Crystal record: V5Mn2B7 (Cmmm)

The starting structure is that of Sc5Re2C7 (Cmmm), with Sc replaced by V, Re replaced by Mn, and C replaced by B.

Method
VASP relaxed the atoms and the lattice in PBE, with PBE PAW potentials (B, V_pv, Mn_pv), a 520 eV cutoff, Gaussian smearing of 0.1 eV and 9×4×2 k-points along the computed cell's own vectors. The spins are collinear and spin–orbit coupling is left out, so no moment has an orbital part. An atom's moment is the part within a sphere round it, so the atoms' moments needn't add up to the cell's. In a test, a search of spin orders like the one below ended with antiparallel spins for three in four known antiferromagnets, and with parallel ones for seven in eight ferromagnets.

Computing times, on virtual CPUs of a shared server
Method | k-points | Work | Runs | Total CPU time
PBE (VASP) | 9×4×2 | 1 cell of 28 atoms, relaxed | 9 | 11 h
A total includes any relaxation, mostly from another method's geometry, and further runs for band edges, spin states, other properties or references, whose cells and meshes can differ.

A machine-learned potential finds that the relaxed structure, once disturbed, distorts and gains about 27 meV per atom or more. The PBE formation energy is against the pure elements, each relaxed by the same method, and has no fitted corrections. In a test on known compounds, such values lay typically 0.05 eV per atom from measured enthalpies, and over 0.18 in one case of ten. It doesn't show whether the crystal is stable against other compounds.

Structure
The crystal is orthorhombic (Cmmm). Its 28-atom cell in fractional coordinates:
a, b, c = 2.956, 7.28, 12.938 Å; α, β, γ = 87.45°, 90°, 90°
B 0 0 0
B 0 0.75 0.25
B 0 0.5 0
B 0 0.1071 0.1071
B 0 0.3929 0.3929
B 0.5 0.43 0.19
B 0.5 0.07 0.31
B 0 0.5 0.5
B 0 0.25 0.75
B 0 0 0.5
B 0 0.6071 0.6071
B 0 0.8929 0.8929
B 0.5 0.93 0.69
B 0.5 0.57 0.81
V 0.5 0.9231 0.1711
V 0.5 0.295 0.0471
V 0 0.25 0.25
V 0.5 0.5769 0.3289
V 0.5 0.205 0.4529
V 0.5 0.4231 0.6711
V 0.5 0.795 0.5471
V 0 0.75 0.75
V 0.5 0.0769 0.8289
V 0.5 0.705 0.9529
Mn 0 0.5843 0.1386
Mn 0 0.9157 0.3614
Mn 0 0.0843 0.6386
Mn 0 0.4157 0.8614

Spin moments in μB, in the same order of atoms:
PBE: 0.00 −0.01 0.00 0.00 0.00 −0.02 −0.02 0.00 0.01 0.00 0.00 0.00 0.02 0.02 0.00 0.02 −0.02 0.00 0.02 0.00 −0.02 0.02 0.00 −0.02 0.49 0.49 −0.49 −0.49

Results
Property | Method and value
Net spin moment of the 28-atom cell | PBE gives 0.00 μB
Formation energy | PBE gives −0.205 eV/atom
Volume | PBE gives 9.94 Å³ per atom

In PBE the state given has antiparallel spins that cancel, and no gap or one of under 0.1 eV. Its spins started with sizes of 2.5 μB on V and 4 μB on Mn. The cell was doubled to hold this order. The crystal was first relaxed from a start with parallel spins, and two other patterns of signs were then tried at that geometry. The lower lay 1 meV per atom of Mn or V below the first state, so it was relaxed in its turn and is the one given. The first had parallel spins, with a net moment of 0.61 μB for this cell. So small a difference leaves the true order open. The relaxation kept the symmetry of the atoms and their starting spins. Any distortions of under 0.02 Å were then averaged out.